Relaxed structures: Sr3Nb2O8

In Sr3Nb2O8, every Nb atom was replaced by As or Ta. Each began in the structure of Sr3Nb2O8, and the atoms and the lattice relaxed within its symmetry.

Sr3As2O8 (R-3m), relaxed in r2SCAN (VASP):
{"group": "R-3m", "cell": {"a": 5.601, "c": 20.111}, "sites": [["As", "6c", 0, 0, 0.4063], ["O", "6c", 0, 0, 0.3225], ["O", "18h", 0.0026, 0.5013, 0.2322], ["Sr", "3a", 0, 0, 0], ["Sr", "6c", 0, 0, 0.2031]]}

Sr3As2O8 (R-3m), relaxed in PBEsol (VASP):
{"group": "R-3m", "cell": {"a": 5.586, "c": 20.037}, "sites": [["As", "6c", 0, 0, 0.4064], ["O", "6c", 0, 0, 0.3216], ["O", "18h", 0.001, 0.5005, 0.7681], ["Sr", "3a", 0, 0, 0], ["Sr", "6c", 0, 0, 0.2031]]}

Sr3As2O8 (R-3m), held on the lattice of Sr3Nb2O8, relaxed in r2SCAN (VASP):
{"group": "R-3m", "cell": {"a": 5.929, "c": 20.141}, "sites": [["As", "6c", 0, 0, 0.4056], ["O", "6c", 0, 0, 0.3216], ["O", "18h", 0.0153, 0.5077, 0.2339], ["Sr", "3a", 0, 0, 0], ["Sr", "6c", 0, 0, 0.2028]]}

Sr3As2O8 (R-3m), held on the lattice of Sr3Nb2O8, relaxed in PBEsol (VASP):
{"group": "R-3m", "cell": {"a": 5.897, "c": 20.01}, "sites": [["As", "6c", 0, 0, 0.4057], ["O", "6c", 0, 0, 0.3207], ["O", "18h", 0.0111, 0.5056, 0.2335], ["Sr", "3a", 0, 0, 0], ["Sr", "6c", 0, 0, 0.2022]]}
